Relaxed structures: ZrAl3

In ZrAl3 at 12 GPa, every Zr atom was replaced by Ti, V, Mn or Hf. Each began in the structure of ZrAl3, and the atoms and the lattice relaxed at 12 GPa within its symmetry.

TiAl3 (Pm-3m), at 12 GPa, relaxed in r2SCAN (our DFT code):
{"group": "Pm-3m", "cell": {"a": 3.842}, "sites": [["Al", "3c", 0, 0.5, 0.5], ["Ti", "1a", 0, 0, 0]]}

TiAl3 (Pm-3m), at 12 GPa, relaxed in PBEsol (VASP):
{"group": "Pm-3m", "cell": {"a": 3.833}, "sites": [["Al", "3c", 0, 0.5, 0.5], ["Ti", "1a", 0, 0, 0]]}

TiAl3 (Pm-3m), at 12 GPa, relaxed in HISS (our DFT code):
{"group": "Pm-3m", "cell": {"a": 3.833}, "sites": [["Al", "3c", 0, 0.5, 0.5], ["Ti", "1a", 0, 0, 0]]}

TiAl3 (Pm-3m), at 12 GPa, relaxed in HSE06 (our DFT code):
{"group": "Pm-3m", "cell": {"a": 3.842}, "sites": [["Al", "3c", 0, 0.5, 0.5], ["Ti", "1a", 0, 0, 0]]}

VAl3 (Pm-3m), at 12 GPa, relaxed in r2SCAN (our DFT code):
{"group": "Pm-3m", "cell": {"a": 3.771}, "sites": [["Al", "3c", 0, 0.5, 0.5], ["V", "1a", 0, 0, 0]]}

VAl3 (Pm-3m), at 12 GPa, relaxed in PBEsol (VASP):
{"group": "Pm-3m", "cell": {"a": 3.766}, "sites": [["Al", "3c", 0, 0.5, 0.5], ["V", "1a", 0, 0, 0]]}

VAl3 (Pm-3m), at 12 GPa, relaxed in HISS (our DFT code):
{"group": "Pm-3m", "cell": {"a": 3.756}, "sites": [["Al", "3c", 0, 0.5, 0.5], ["V", "1a", 0, 0, 0]]}

VAl3 (Pm-3m), at 12 GPa, relaxed in HSE06 (our DFT code):
{"group": "Pm-3m", "cell": {"a": 3.766}, "sites": [["Al", "3c", 0, 0.5, 0.5], ["V", "1a", 0, 0, 0]]}

MnAl3 (Pm-3m), at 12 GPa, spin-polarized, relaxed in r2SCAN (our DFT code):
{"group": "Pm-3m", "cell": {"a": 3.73}, "sites": [["Al", "3c", 0, 0.5, 0.5], ["Mn", "1a", 0, 0, 0]]}

MnAl3 (Pm-3m), at 12 GPa, spin-polarized, relaxed in PBEsol (VASP):
{"group": "Pm-3m", "cell": {"a": 3.711}, "sites": [["Al", "3c", 0, 0.5, 0.5], ["Mn", "1a", 0, 0, 0]]}

MnAl3 (Pm-3m), at 12 GPa, spin-polarized, relaxed in HISS (our DFT code) (doubtful):
{"group": "Pm-3m", "cell": {"a": 3.851}, "sites": [["Al", "3c", 0, 0.5, 0.5], ["Mn", "1a", 0, 0, 0]]}

MnAl3 (Pm-3m), at 12 GPa, spin-polarized, relaxed in HSE06 (our DFT code) (doubtful):
{"group": "Pm-3m", "cell": {"a": 3.834}, "sites": [["Al", "3c", 0, 0.5, 0.5], ["Mn", "1a", 0, 0, 0]]}

HfAl3 (Pm-3m), at 12 GPa, relaxed in r2SCAN (our DFT code):
{"group": "Pm-3m", "cell": {"a": 3.942}, "sites": [["Al", "3c", 0, 0.5, 0.5], ["Hf", "1a", 0, 0, 0]]}

HfAl3 (Pm-3m), at 12 GPa, relaxed in PBEsol (VASP):
{"group": "Pm-3m", "cell": {"a": 3.935}, "sites": [["Al", "3c", 0, 0.5, 0.5], ["Hf", "1a", 0, 0, 0]]}

HfAl3 (Pm-3m), at 12 GPa, relaxed in LDA (GPAW):
{"group": "Pm-3m", "cell": {"a": 3.907}, "sites": [["Al", "3c", 0, 0.5, 0.5], ["Hf", "1a", 0, 0, 0]]}

HfAl3 (Pm-3m), at 12 GPa, relaxed in HISS (our DFT code):
{"group": "Pm-3m", "cell": {"a": 3.945}, "sites": [["Al", "3c", 0, 0.5, 0.5], ["Hf", "1a", 0, 0, 0]]}

HfAl3 (Pm-3m), at 12 GPa, relaxed in HSE06 (our DFT code):
{"group": "Pm-3m", "cell": {"a": 3.952}, "sites": [["Al", "3c", 0, 0.5, 0.5], ["Hf", "1a", 0, 0, 0]]}
